Relaxed structures: NbPt2Se4Te2

A uniaxial stress strained NbPt2Se4Te2 along [010]. Positive strain is tensile. Indices refer to the conventional cell of the ordered crystal (Cm). The atoms and the rest of the lattice relaxed, so that the only stress is the imposed one.

NbPt2Se4Te2 (Cm), relaxed in r2SCAN+rVV10 (VASP):
{"group": "Cm", "cell": {"a": 19.119, "b": 3.704, "c": 6.051, "beta": 91.68}, "sites": [["Nb", "2a", 0.3126, 0, 0.0127], ["Pt", "2a", 0.0016, 0, 0.0035], ["Pt", "2a", 0.1797, 0.5, 0.0086], ["Se", "2a", 0.0643, 0.5, 0.2227], ["Se", "2a", 0.221, 0, 0.2862], ["Se", "2a", 0.2776, 0.5, 0.7292], ["Se", "2a", 0.3893, 0.5, 0.2245], ["Te", "2a", 0.1126, 0, 0.7621], ["Te", "2a", 0.4413, 0, 0.7506]]}

NbPt2Se4Te2 (Cm), -1% uniaxial strain along [010], relaxed in r2SCAN+rVV10 (VASP):
{"group": "Cm", "cell": {"a": 19.165, "b": 3.666, "c": 6.088, "beta": 91.26}, "sites": [["Nb", "2a", 0.3126, 0, 0.0132], ["Pt", "2a", 0.0015, 0, 0.0028], ["Pt", "2a", 0.1797, 0.5, 0.0091], ["Se", "2a", 0.0641, 0.5, 0.222], ["Se", "2a", 0.221, 0, 0.2866], ["Se", "2a", 0.2777, 0.5, 0.7302], ["Se", "2a", 0.3892, 0.5, 0.2235], ["Te", "2a", 0.1128, 0, 0.7625], ["Te", "2a", 0.4412, 0, 0.75]]}

NbPt2Se4Te2 (Cm), -1% uniaxial strain along [010], relaxed in rev-vdW-DF2 (VASP):
{"group": "Cm", "cell": {"a": 19.258, "b": 3.681, "c": 5.89, "beta": 91.14}, "sites": [["Nb", "2a", 0.3114, 0, 0.0093], ["Pt", "2a", 0.0011, 0, 0.0074], ["Pt", "2a", 0.1819, 0.5, 0.008], ["Se", "2a", 0.0646, 0.5, 0.2336], ["Se", "2a", 0.221, 0, 0.2972], ["Se", "2a", 0.2799, 0.5, 0.7138], ["Se", "2a", 0.3875, 0.5, 0.2314], ["Te", "2a", 0.1124, 0, 0.7551], ["Te", "2a", 0.4402, 0, 0.7441]]}

NbPt2Se4Te2 (Cm), -0.5% uniaxial strain along [010], relaxed in r2SCAN+rVV10 (VASP):
{"group": "Cm", "cell": {"a": 19.142, "b": 3.685, "c": 6.07, "beta": 91.48}, "sites": [["Nb", "2a", 0.3126, 0, 0.013], ["Pt", "2a", 0.0016, 0, 0.0032], ["Pt", "2a", 0.1797, 0.5, 0.0088], ["Se", "2a", 0.0642, 0.5, 0.2223], ["Se", "2a", 0.221, 0, 0.2864], ["Se", "2a", 0.2776, 0.5, 0.7298], ["Se", "2a", 0.3893, 0.5, 0.224], ["Te", "2a", 0.1127, 0, 0.7623], ["Te", "2a", 0.4413, 0, 0.7503]]}

NbPt2Se4Te2 (Cm), -0.5% uniaxial strain along [010], relaxed in rev-vdW-DF2 (VASP):
{"group": "Cm", "cell": {"a": 19.233, "b": 3.7, "c": 5.874, "beta": 91.36}, "sites": [["Nb", "2a", 0.3114, 0, 0.009], ["Pt", "2a", 0.0011, 0, 0.0078], ["Pt", "2a", 0.1819, 0.5, 0.0077], ["Se", "2a", 0.0647, 0.5, 0.2339], ["Se", "2a", 0.221, 0, 0.2969], ["Se", "2a", 0.2798, 0.5, 0.7133], ["Se", "2a", 0.3875, 0.5, 0.2318], ["Te", "2a", 0.1123, 0, 0.755], ["Te", "2a", 0.4403, 0, 0.7445]]}

NbPt2Se4Te2 (Cm), +0.5% uniaxial strain along [010], relaxed in r2SCAN+rVV10 (VASP):
{"group": "Cm", "cell": {"a": 19.1, "b": 3.722, "c": 6.032, "beta": 91.86}, "sites": [["Nb", "2a", 0.3127, 0, 0.0125], ["Pt", "2a", 0.0016, 0, 0.0038], ["Pt", "2a", 0.1797, 0.5, 0.0082], ["Se", "2a", 0.0644, 0.5, 0.2231], ["Se", "2a", 0.221, 0, 0.286], ["Se", "2a", 0.2775, 0.5, 0.7287], ["Se", "2a", 0.3893, 0.5, 0.2251], ["Te", "2a", 0.1125, 0, 0.7618], ["Te", "2a", 0.4413, 0, 0.7508]]}

NbPt2Se4Te2 (Cm), +0.5% uniaxial strain along [010], relaxed in rev-vdW-DF2 (VASP):
{"group": "Cm", "cell": {"a": 19.183, "b": 3.737, "c": 5.841, "beta": 91.76}, "sites": [["Nb", "2a", 0.3114, 0, 0.0084], ["Pt", "2a", 0.0012, 0, 0.0086], ["Pt", "2a", 0.1819, 0.5, 0.0071], ["Se", "2a", 0.0649, 0.5, 0.2346], ["Se", "2a", 0.221, 0, 0.2963], ["Se", "2a", 0.2797, 0.5, 0.7124], ["Se", "2a", 0.3875, 0.5, 0.2327], ["Te", "2a", 0.1122, 0, 0.7546], ["Te", "2a", 0.4404, 0, 0.7453]]}

NbPt2Se4Te2 (Cm), +1% uniaxial strain along [010], relaxed in r2SCAN+rVV10 (VASP):
{"group": "Cm", "cell": {"a": 19.075, "b": 3.741, "c": 6.014, "beta": 92.08}, "sites": [["Nb", "2a", 0.3127, 0, 0.0122], ["Pt", "2a", 0.0017, 0, 0.0042], ["Pt", "2a", 0.1796, 0.5, 0.008], ["Se", "2a", 0.0645, 0.5, 0.2233], ["Se", "2a", 0.2211, 0, 0.2859], ["Se", "2a", 0.2774, 0.5, 0.7283], ["Se", "2a", 0.3893, 0.5, 0.2255], ["Te", "2a", 0.1124, 0, 0.7615], ["Te", "2a", 0.4414, 0, 0.7511]]}

NbPt2Se4Te2 (Cm), +1% uniaxial strain along [010], relaxed in rev-vdW-DF2 (VASP):
{"group": "Cm", "cell": {"a": 19.157, "b": 3.756, "c": 5.825, "beta": 91.96}, "sites": [["Nb", "2a", 0.3114, 0, 0.0081], ["Pt", "2a", 0.0012, 0, 0.009], ["Pt", "2a", 0.1818, 0.5, 0.0068], ["Se", "2a", 0.0649, 0.5, 0.2349], ["Se", "2a", 0.221, 0, 0.2961], ["Se", "2a", 0.2797, 0.5, 0.712], ["Se", "2a", 0.3875, 0.5, 0.2331], ["Te", "2a", 0.1121, 0, 0.7544], ["Te", "2a", 0.4404, 0, 0.7457]]}

NbPt2Se4Te2 (Cm), +1% uniaxial strain along [010], other dimensions held, relaxed in r2SCAN+rVV10 (VASP):
{"group": "Cm", "cell": {"a": 19.12, "b": 3.741, "c": 6.049, "beta": 91.68}, "sites": [["Nb", "2a", 0.3127, 0, 0.0122], ["Pt", "2a", 0.0017, 0, 0.0038], ["Pt", "2a", 0.1795, 0.5, 0.0083], ["Se", "2a", 0.064, 0.5, 0.2217], ["Se", "2a", 0.2207, 0, 0.2844], ["Se", "2a", 0.2776, 0.5, 0.73], ["Se", "2a", 0.389, 0.5, 0.2236], ["Te", "2a", 0.1129, 0, 0.7634], ["Te", "2a", 0.4419, 0, 0.7525]]}

NbPt2Se4Te2 (Cm), +1% uniaxial strain along [010], other dimensions held, relaxed in rev-vdW-DF2 (VASP):
{"group": "Cm", "cell": {"a": 19.208, "b": 3.756, "c": 5.858, "beta": 91.55}, "sites": [["Nb", "2a", 0.3113, 0, 0.0079], ["Pt", "2a", 0.0012, 0, 0.0085], ["Pt", "2a", 0.1817, 0.5, 0.0074], ["Se", "2a", 0.0645, 0.5, 0.2333], ["Se", "2a", 0.2207, 0, 0.295], ["Se", "2a", 0.2798, 0.5, 0.7135], ["Se", "2a", 0.3871, 0.5, 0.231], ["Te", "2a", 0.1126, 0, 0.7564], ["Te", "2a", 0.4409, 0, 0.7471]]}
